Orthorhombic Li2Ni4As3P from first principles

This crystal was built from LiNi2P2 (I4/mmm) by replacing 75% of the P by As in an ordered pattern.

How was it computed?
Our DFT code relaxed the cell in PBEsol, with our DFT code's soft PAW datasets, plane waves to 420 eV, Gaussian smearing of 0.1 eV. A copy was also relaxed with the machine-learned potential PET-OMat-S and SOGGA11 (VASP).

Computing times, on virtual CPUs of a shared Intel Xeon server
Method | k-points | One run
PBEsol (our DFT code) | 10×10×8 | 3.7 min on 1 CPU
SOGGA11 (VASP) | 10×10×8 | not given
r2SCAN (our DFT code) | 10×10×8 | 4.5 min on 1 CPU
PET-OMat-S | n/a | under 1 s on 1 CPU
PBEsol+DMFT (w2dynamics) | 8×8×6 | not given
One run is the wall time to compute the 10-atom cell from scratch, at fixed geometry with those k-points, plus any analysis of its bands, orbitals and charges, which differs between methods. DMFT's k-points and times are for primitive cells, which can have fewer atoms, and one run covers its bands and all the iterations of its loop.

The properties listed below are for a state with no moment on Ni. The formation energy's elemental references include orthorhombic P. SOGGA11 is a GGA of the Minnesota family, which keeps the gradient expansion to second order and was otherwise fitted to molecules. The density of states is a broadened average over interpolated bands, and can be 20% or more from the value at the Fermi level itself.

Where are the atoms?
The crystal is orthorhombic (Amm2). Its primitive cell in fractional coordinates:
a, b, c = 5.515, 5.515, 5.557 Å; α, β, γ = 90°, 90°, 58.22°
Li 0.0079 0.0079 0
Li 0.5066 0.5066 0.5
As 0.623 0.623 0
As 0.8845 0.8845 0.5
As 0.3703 0.3703 0
P 0.1271 0.1271 0.5
Ni 0.9985 0.4919 0.2619
Ni 0.4919 0.9985 0.7381
Ni 0.4919 0.9985 0.2619
Ni 0.9985 0.4919 0.7381

What is known of its stability?
At 0 K, PBEsol finds no imaginary vibration at the zone centre, though PET-OMat-S finds it unstable, with imaginary vibration in a supercell of 80 atoms (down to 30i cm⁻¹). Its PBEsol energy of mixing from LiNi2P2 and LiNi2As2 in the I4/mmm structure is +6 meV/atom.

What does the calculation predict?
Property | Method and value
Formation energy (eV/atom) | PBEsol gives −0.451, PET-OMat-S gives −0.425, SOGGA11 gives −0.531
Volume per atom (Å³) | PBEsol gives 14.37, PET-OMat-S gives 14.92, SOGGA11 gives 14.99
Bulk modulus (GPa) | PBEsol gives 99, PET-OMat-S gives 90
Density of states within 0.4 eV of E_F (states/eV per atom) | PBEsol gives 0.55, SOGGA11 gives 0.62

It has no band gap in PBEsol. Dynamical mean-field theory (PBEsol+DMFT in w2dynamics; U = 8.5 eV and J = 0.93 eV on Ni d; a static U of 2 eV on As p and 2 eV on P p) describes the paramagnet at 600 K. Such results depend on U and J, and some true Mott insulators stay metals. The paramagnet is a Fermi liquid. It has a mass enhancement of 1.3 and no large unscreened d moment.